Relaxed structures: Zn2Pt3

Superlattices of Zn2Pt3 and Ru2Pt3 were built with (11-20) interfaces. Each has n planes of Zn and then n of Ru, and n was varied. Indices refer to the conventional cell of the ordered crystal (R-3m). On the cubic axes of the simpler crystal in which Zn and Pt aren't told apart, (11-20) is of the type {110}. Each stands free: its atoms and lattice relaxed, so the two kinds of layer share one in-plane lattice. The two pure crystals are given unstrained, in the same structure.

ZnRuPt3 (P2/m), 1 + 1 superlattice, relaxed in PBEsol (VASP):
{"group": "P2/m", "cell": {"a": 4.745, "b": 2.754, "c": 11.17, "beta": 98.63}, "sites": [["Pt", "1a", 0, 0, 0], ["Pt", "1e", 0.5, 0.5, 0], ["Pt", "2m", 0.4078, 0, 0.2101], ["Pt", "2n", 0.0947, 0.5, 0.7877], ["Ru", "2m", 0.1647, 0, 0.5899], ["Zn", "2n", 0.3307, 0.5, 0.4019]]}

ZnRuPt3 (P2/c), 2 + 2 superlattice, relaxed in PBEsol (VASP):
{"group": "P2/c", "cell": {"a": 11.233, "b": 5.489, "c": 4.725, "beta": 97.19}, "sites": [["Pt", "2e", 0, 0.1255, 0.75], ["Pt", "2e", 0, 0.3737, 0.25], ["Pt", "4g", 0.2093, 0.3748, 0.6549], ["Pt", "4g", 0.2107, 0.1257, 0.1534], ["Ru", "4g", 0.4062, 0.3972, 0.0483], ["Zn", "4g", 0.4018, 0.117, 0.5429]]}

Ru2Pt3 (R-3m), relaxed in PBEsol (VASP):
{"group": "R-3m", "cell": {"a": 2.712, "c": 33.787}, "sites": [["Pt", "3a", 0, 0, 0], ["Pt", "6c", 0, 0, 0.403], ["Ru", "6c", 0, 0, 0.197]]}
